Relaxed structures: CaMg4Au2

One point defect at a time was put into CaMg4Au2: Mg vacancy; Mg-on-Au antisite. The perfect cell has 28 atoms. Its lattice was held, and the atoms relaxed.

CaMg4Au2 (P42/mnm), relaxed in PBEsol:
{"group": "P4_2/mnm", "cell": {"a": 8.26, "c": 4.447}, "sites": [["Au", "4f", 0.2228, 0.7772, 0.5], ["Ca", "2a", 0, 0, 0], ["Mg", "8i", 0.0886, 0.337, 0.5]]}

A neutral Mg vacancy in CaMg4Au2 (P42/mnm), 28-atom cell, relaxed in r2SCAN:
27
Lattice="0 0 8.9219 8.2945 0 4.461 0 8.2945 4.461" pbc="T T T"
Mg 0.801 2.896 2.15
Mg 2.778 0.73 2.297
Ca 8.264 0.03 4.461
Mg 4.878 1.337 4.461
Au 2.299 2.359 4.461
Mg 1.342 4.893 4.461
Mg 2.778 0.73 6.625
Au 1.824 6.485 6.629
Au 6.497 1.843 6.672
Ca 4.173 4.127 6.682
Mg 0.801 2.896 6.772
Ca 8.289 -0.001 8.922
Mg 4.934 1.316 8.922
Au 2.327 2.154 8.922
Mg 6.995 3.402 8.922
Au 5.914 5.933 8.922
Mg 3.258 6.734 8.922
Mg 5.462 7.548 11.116
Au 6.497 1.843 11.172
Ca 4.173 4.127 11.162
Mg 7.575 5.536 11.178
Au 1.824 6.485 11.215
Mg 6.976 3.455 13.383
Au 5.971 6.024 13.383
Mg 3.403 6.985 13.383
Mg 7.575 5.536 15.588
Mg 5.462 7.548 15.649

A neutral Mg vacancy in CaMg4Au2 (P42/mnm), 28-atom cell, relaxed in PBEsol:
27
Lattice="0 0 8.8935 8.2598 0 4.4467 0 8.2598 4.4467" pbc="T T T"
Mg 0.819 2.917 2.121
Mg 2.748 0.723 2.298
Mg 4.855 1.337 4.447
Au 2.285 2.363 4.447
Mg 1.328 4.886 4.447
Mg 2.748 0.723 6.595
Au 6.494 1.829 6.645
Au 1.804 6.448 6.613
Ca 4.164 4.099 6.657
Mg 0.819 2.917 6.772
Mg 4.935 1.303 8.893
Au 2.353 2.156 8.893
Mg 6.983 3.374 8.893
Au 5.892 5.896 8.894
Mg 3.228 6.642 8.893
Au 6.494 1.829 11.142
Ca 4.164 4.099 11.13
Mg 7.529 5.518 11.149
Mg 5.432 7.517 11.071
Au 1.804 6.448 11.174
Ca 8.231 0.041 13.34
Mg 6.935 3.45 13.34
Au 5.924 6.008 13.34
Mg 3.373 6.967 13.34
Ca 8.255 8.258 13.34
Mg 7.529 5.518 15.532
Mg 5.432 7.517 15.61

A neutral Mg-on-Au antisite in CaMg4Au2 (P42/mnm), 28-atom cell, relaxed in r2SCAN:
{"group": "Imm2", "cell": {"a": 8.922, "b": 11.73, "c": 11.73}, "sites": [["Au", "2a", 0, 0, 0.7226], ["Au", "2b", 0, 0.5, 0.2233], ["Au", "2b", 0, 0.5, 0.7876], ["Au", "8e", 0.2493, 0.2203, 0.9992], ["Ca", "2a", 0, 0, 0.993], ["Ca", "2b", 0, 0.5, 0.501], ["Ca", "4c", 0.2362, 0.5, 0.0053], ["Mg", "2a", 0, 0, 0.2857], ["Mg", "4d", 0, 0.206, 0.6195], ["Mg", "4d", 0, 0.2311, 0.3753], ["Mg", "4d", 0, 0.2808, 0.126], ["Mg", "4d", 0, 0.2825, 0.876], ["Mg", "8e", 0.2364, 0.3721, 0.7116], ["Mg", "8e", 0.2486, 0.1236, 0.7849]]}

A neutral Mg-on-Au antisite in CaMg4Au2 (P42/mnm), 28-atom cell, relaxed in PBEsol:
{"group": "Imm2", "cell": {"a": 8.893, "b": 11.681, "c": 11.681}, "sites": [["Au", "2a", 0, 0, 0.2779], ["Au", "2b", 0, 0.5, 0.2113], ["Au", "2b", 0, 0.5, 0.7768], ["Au", "8e", 0.2492, 0.2199, 0.0009], ["Ca", "2a", 0, 0, 0.007], ["Ca", "2b", 0, 0.5, 0.4985], ["Ca", "4c", 0.2347, 0.5, 0.9943], ["Mg", "2a", 0, 0, 0.7116], ["Mg", "4d", 0, 0.2057, 0.3815], ["Mg", "4d", 0, 0.2323, 0.6253], ["Mg", "4d", 0, 0.2816, 0.8746], ["Mg", "4d", 0, 0.2823, 0.1241], ["Mg", "8e", 0.2368, 0.3724, 0.2883], ["Mg", "8e", 0.2482, 0.1233, 0.2152]]}
